Zr8CoNiGa2 (P422)

Zr8CoNiGa2 was modelled from Zr4NiGa (P4/mcc) by replacing 50% of the Ni by Cu in an ordered pattern, then replacing Cu by Co.

How was it computed?
Structure relaxed by r2SCAN in our DFT code. Relaxed separately: the hybrid HSE06 (our DFT code), PBEsol (our DFT code) and the machine-learned potential MACE-MPA-0.

Computing times, on virtual CPUs of a shared Intel Xeon server
Method | k-points | One run
r2SCAN (our DFT code) | 5×5×6 | 3.2 min on 1 CPU
PBEsol (our DFT code) | 5×5×6 | 1.7 min on 1 CPU
v2-sregTM (VASP) | 5×5×6 | not given
r2SCAN (our DFT code, second run) | 5×5×6 | 2.2 min on 1 CPU
HSE06 (our DFT code) | 5×5×6 | 2.2 min on 8 CPUs
MACE-MPA-0 | n/a | under 1 s on 1 CPU
One run is the wall time to compute the 12-atom cell from scratch, at fixed geometry with those k-points, plus any analysis of its bands, orbitals and charges, which differs between methods.

The properties listed below are for a state with no moment on Co or Ni. HSE06 tends to make a metal's bands too wide and its moments too large, so a GGA is often nearer to measurement. The density of states is a broadened average over interpolated bands, and can be 20% or more from the value at the Fermi level itself.

What does the calculation predict?
Property | r2SCAN | HSE06 | PBEsol | MACE-MPA-0
Formation energy (eV/atom) | −0.363 | −0.306 | −0.387 | −0.371
Volume per atom (Å³) | 19.42 | 19.39 | 18.75 | 19.51
Bulk modulus (GPa) | n/a | n/a | n/a | 107
Density of states within 0.4 eV of E_F (states/eV per atom) | 1.21 | 0.93 | 1.27 | n/a
Highest phonon at Γ (cm⁻¹) | n/a | n/a | 237 | 188

It has no band gap in r2SCAN, and the states at the Fermi level are mainly Zr d. It has none in HSE06 either.

What is known of its stability?
At 0 K, r2SCAN finds almost no stiffness against one strain.

Where are the atoms?
{"space_group": "P422 (No. 89)", "abc_angstrom": [6.587, 6.587, 5.371], "angles": [90, 90, 90], "sites": [["Co", "1a", 0, 0, 0], ["Ni", "1b", 0, 0, 0.5], ["Ga", "1c", 0.5, 0.5, 0], ["Ga", "1d", 0.5, 0.5, 0.5], ["Zr", "8p", 0.3289, 0.1511, 0.2482]]}